Monoclinic Pb5ZnS4Se2 from first principles

This crystal was modelled from Pb5SnS4Se2 (C2/m; itself made from PbS by substitution) by replacing Sn by Zn.

Method
The geometry is from PBE (VASP, 500 eV cutoff) under symmetry constraints. Single-point runs followed with the hybrid HSE06@PBE (GPAW). Values from the machine-learned potential SevenNet-l3i5 follow a separate relaxation.

Computing times, on virtual CPUs of a shared server
Method | k-points | One run
PBE (VASP) | 6×4×6 | not given
rSCAN (VASP) | 6×4×6 | not given
HSE06@PBE (GPAW) | 3×2×3 | 6.1 min on 8 CPUs
SevenNet-l3i5 | n/a | under 1 s on 1 CPU
One run is the wall time to compute the 12-atom cell from scratch, at fixed geometry with those k-points, plus any analysis of its bands, orbitals and charges, which differs between methods.

A machine-learned potential finds that this structure, once disturbed, distorts and gains at least 28 meV per atom. The HSE06@PBE k-mesh misses a band edge, which was reached by a step of 0.18 eV along the PBE bands. Spin-orbit coupling is left out of the properties listed below, though the crystal holds Pb. The formation energy's elemental references include the S8 molecule.

Structure
The crystal is monoclinic (C2/m). Its primitive cell in POSCAR format:
Pb5ZnS4Se2
1.0
4.3135 0 0
0 -7.2372 -0.1537
-2.1568 3.3982 -10.4983
S Se Zn Pb
4 2 1 5
Direct
0.4106 0.7301 0.8212
0.244 0.2516 0.4879
0.756 0.7484 0.5121
0.5894 0.2699 0.1788
0.932 0.2038 0.8639
0.068 0.7962 0.1361
0 0 0
0.5 0.5 0
0.3331 0.9775 0.6663
0.8346 0.5119 0.6692
0.6669 0.0225 0.3337
0.1654 0.4881 0.3308

Stability
At 0 K, SevenNet-l3i5 finds it unstable, with imaginary vibration at the zone centre (down to 96i cm⁻¹).

Properties
Property | Method and value
Band gap (eV) | PBE gives 1.06, HSE06@PBE gives 1.48
Formation energy (eV/atom) | PBE gives −0.502, SevenNet-l3i5 gives −0.505
Volume per atom (Å³) | PBE gives 27.50, SevenNet-l3i5 gives 27.14
Bulk modulus (GPa) | SevenNet-l3i5 gives 21

In PBE the gap is indirect; the valence edge is mainly S p, Se p and Pb s; the conduction edge is mainly Pb p and Zn s.